Relaxed structures: HfTa3Si4

Hydrostatic pressure was applied to HfTa3Si4. The atoms and the lattice relaxed at each pressure.

HfTa3Si4 (Pmmm), at 5 GPa, relaxed in PBEsol:
{"group": "Pmmm", "cell": {"a": 3.572, "b": 4.589, "c": 7.485}, "sites": [["Hf", "1e", 0, 0.5, 0], ["Si", "2q", 0, 0, 0.2516], ["Si", "2t", 0.5, 0.5, 0.2541], ["Ta", "1b", 0.5, 0, 0], ["Ta", "1d", 0.5, 0, 0.5], ["Ta", "1g", 0, 0.5, 0.5]]}

HfTa3Si4 (Pmmm), at 10 GPa, relaxed in PBEsol:
{"group": "Pmmm", "cell": {"a": 3.548, "b": 4.534, "c": 7.44}, "sites": [["Hf", "1e", 0, 0.5, 0], ["Si", "2q", 0, 0, 0.2516], ["Si", "2t", 0.5, 0.5, 0.2538], ["Ta", "1b", 0.5, 0, 0], ["Ta", "1d", 0.5, 0, 0.5], ["Ta", "1g", 0, 0.5, 0.5]]}

HfTa3Si4 (Pmmm), at 20 GPa, relaxed in PBEsol:
{"group": "Pmmm", "cell": {"a": 3.504, "b": 4.442, "c": 7.363}, "sites": [["Hf", "1e", 0, 0.5, 0], ["Si", "2q", 0, 0, 0.2515], ["Si", "2t", 0.5, 0.5, 0.2532], ["Ta", "1b", 0.5, 0, 0], ["Ta", "1d", 0.5, 0, 0.5], ["Ta", "1g", 0, 0.5, 0.5]]}
